Relaxed structures: ScPd2Zn3

In ScPd2Zn3, one Zn atom in 18 was replaced by Cd, In or Au. All runs used one cell of 36 atoms, in which the atoms and the lattice relaxed.

Cd substituting for Zn in ScPd2Zn3 (P6/mmm), 1 in 18, relaxed in r2SCAN:
{"group": "Cmmm", "cell": {"a": 8.86, "b": 15.233, "c": 8.641}, "sites": [["Cd", "2a", 0, 0, 0], ["Pd", "8o", 0.1733, 0, 0.254], ["Pd", "16r", 0.1659, 0.3324, 0.2497], ["Sc", "4l", 0, 0.5, 0.2552], ["Sc", "8n", 0, 0.1668, 0.2669], ["Zn", "2d", 0, 0, 0.5], ["Zn", "4e", 0.25, 0.25, 0], ["Zn", "4f", 0.25, 0.25, 0.5], ["Zn", "4i", 0, 0.3259, 0], ["Zn", "4j", 0, 0.3318, 0.5], ["Zn", "8p", 0.2332, 0.4183, 0], ["Zn", "8q", 0.2483, 0.416, 0.5]]}

Cd substituting for Zn in ScPd2Zn3 (P6/mmm), 1 in 18, relaxed in PBEsol:
{"group": "Cmmm", "cell": {"a": 8.802, "b": 15.135, "c": 8.599}, "sites": [["Cd", "2c", 0, 0.5, 0.5], ["Pd", "8o", 0.1733, 0.5, 0.2456], ["Pd", "16r", 0.1658, 0.1675, 0.2497], ["Sc", "4k", 0, 0, 0.2487], ["Sc", "8n", 0, 0.3333, 0.2417], ["Zn", "2b", 0, 0.5, 0], ["Zn", "4e", 0.25, 0.25, 0], ["Zn", "4f", 0.25, 0.25, 0.5], ["Zn", "4i", 0, 0.1685, 0], ["Zn", "4j", 0, 0.174, 0.5], ["Zn", "8p", 0.2484, 0.0841, 0], ["Zn", "8q", 0.2347, 0.082, 0.5]]}

Cd substituting for Zn in ScPd2Zn3 (P6/mmm), 1 in 18, relaxed in HSE06:
{"group": "Cmmm", "cell": {"a": 8.93, "b": 15.359, "c": 8.674}, "sites": [["Cd", "2c", 0, 0.5, 0.5], ["Pd", "8o", 0.1734, 0.5, 0.2456], ["Pd", "16r", 0.1657, 0.1676, 0.2498], ["Sc", "4k", 0, 0, 0.2492], ["Sc", "8n", 0, 0.3331, 0.2415], ["Zn", "2b", 0, 0.5, 0], ["Zn", "4e", 0.25, 0.25, 0], ["Zn", "4f", 0.25, 0.25, 0.5], ["Zn", "4i", 0, 0.1687, 0], ["Zn", "4j", 0, 0.173, 0.5], ["Zn", "8p", 0.2486, 0.0841, 0], ["Zn", "8q", 0.236, 0.0822, 0.5]]}

In substituting for Zn in ScPd2Zn3 (P6/mmm), 1 in 18, relaxed in r2SCAN:
{"group": "Cmmm", "cell": {"a": 8.881, "b": 15.229, "c": 8.633}, "sites": [["In", "2a", 0, 0, 0], ["Pd", "8o", 0.1726, 0, 0.2534], ["Pd", "16r", 0.1655, 0.3324, 0.2508], ["Sc", "4l", 0, 0.5, 0.2507], ["Sc", "8n", 0, 0.1673, 0.2569], ["Zn", "2d", 0, 0, 0.5], ["Zn", "4e", 0.25, 0.25, 0], ["Zn", "4f", 0.25, 0.25, 0.5], ["Zn", "4i", 0, 0.323, 0], ["Zn", "4j", 0, 0.332, 0.5], ["Zn", "8p", 0.2294, 0.4179, 0], ["Zn", "8q", 0.2489, 0.416, 0.5]]}

In substituting for Zn in ScPd2Zn3 (P6/mmm), 1 in 18, relaxed in PBEsol:
{"group": "Cmmm", "cell": {"a": 8.821, "b": 15.135, "c": 8.595}, "sites": [["In", "2c", 0, 0.5, 0.5], ["Pd", "8o", 0.1726, 0.5, 0.2467], ["Pd", "16r", 0.1655, 0.1676, 0.2491], ["Sc", "4k", 0, 0, 0.2485], ["Sc", "8n", 0, 0.3327, 0.2446], ["Zn", "2b", 0, 0.5, 0], ["Zn", "4e", 0.25, 0.25, 0], ["Zn", "4f", 0.25, 0.25, 0.5], ["Zn", "4i", 0, 0.1678, 0], ["Zn", "4j", 0, 0.1771, 0.5], ["Zn", "8p", 0.2489, 0.0839, 0], ["Zn", "8q", 0.2295, 0.0821, 0.5]]}

In substituting for Zn in ScPd2Zn3 (P6/mmm), 1 in 18, relaxed in HSE06:
{"group": "Cmmm", "cell": {"a": 8.955, "b": 15.348, "c": 8.664}, "sites": [["In", "2a", 0, 0, 0], ["Pd", "8o", 0.1719, 0, 0.2532], ["Pd", "16r", 0.1653, 0.3324, 0.251], ["Sc", "4l", 0, 0.5, 0.2498], ["Sc", "8n", 0, 0.1672, 0.2532], ["Zn", "2d", 0, 0, 0.5], ["Zn", "4e", 0.25, 0.25, 0], ["Zn", "4f", 0.25, 0.25, 0.5], ["Zn", "4i", 0, 0.3247, 0], ["Zn", "4j", 0, 0.3322, 0.5], ["Zn", "8p", 0.2321, 0.4175, 0], ["Zn", "8q", 0.2488, 0.4162, 0.5]]}

Au substituting for Zn in ScPd2Zn3 (P6/mmm), 1 in 18, relaxed in r2SCAN:
{"group": "Cmmm", "cell": {"a": 8.826, "b": 15.219, "c": 8.65}, "sites": [["Au", "2c", 0, 0.5, 0.5], ["Pd", "8o", 0.175, 0.5, 0.2426], ["Pd", "16r", 0.166, 0.1675, 0.2495], ["Sc", "4k", 0, 0, 0.2662], ["Sc", "8n", 0, 0.3353, 0.2548], ["Zn", "2b", 0, 0.5, 0], ["Zn", "4e", 0.25, 0.25, 0], ["Zn", "4f", 0.25, 0.25, 0.5], ["Zn", "4i", 0, 0.1713, 0], ["Zn", "4j", 0, 0.1699, 0.5], ["Zn", "8p", 0.2491, 0.0847, 0], ["Zn", "8q", 0.243, 0.0827, 0.5]]}

Au substituting for Zn in ScPd2Zn3 (P6/mmm), 1 in 18, relaxed in PBEsol:
{"group": "Cmmm", "cell": {"a": 8.777, "b": 15.114, "c": 8.611}, "sites": [["Au", "2c", 0, 0.5, 0.5], ["Pd", "8o", 0.1742, 0.5, 0.2434], ["Pd", "16r", 0.166, 0.1677, 0.2499], ["Sc", "4k", 0, 0, 0.2553], ["Sc", "8n", 0, 0.3354, 0.2528], ["Zn", "2b", 0, 0.5, 0], ["Zn", "4e", 0.25, 0.25, 0], ["Zn", "4f", 0.25, 0.25, 0.5], ["Zn", "4i", 0, 0.1698, 0], ["Zn", "4j", 0, 0.1696, 0.5], ["Zn", "8p", 0.2472, 0.084, 0], ["Zn", "8q", 0.2427, 0.0827, 0.5]]}

Au substituting for Zn in ScPd2Zn3 (P6/mmm), 1 in 18, relaxed in HSE06:
{"group": "Cmmm", "cell": {"a": 8.893, "b": 15.332, "c": 8.689}, "sites": [["Au", "2a", 0, 0, 0], ["Pd", "8o", 0.1747, 0, 0.2568], ["Pd", "16r", 0.1661, 0.3324, 0.2499], ["Sc", "4l", 0, 0.5, 0.2445], ["Sc", "8n", 0, 0.1644, 0.2489], ["Zn", "2d", 0, 0, 0.5], ["Zn", "4e", 0.25, 0.25, 0], ["Zn", "4f", 0.25, 0.25, 0.5], ["Zn", "4i", 0, 0.3319, 0], ["Zn", "4j", 0, 0.3302, 0.5], ["Zn", "8p", 0.2454, 0.4171, 0], ["Zn", "8q", 0.2478, 0.4159, 0.5]]}
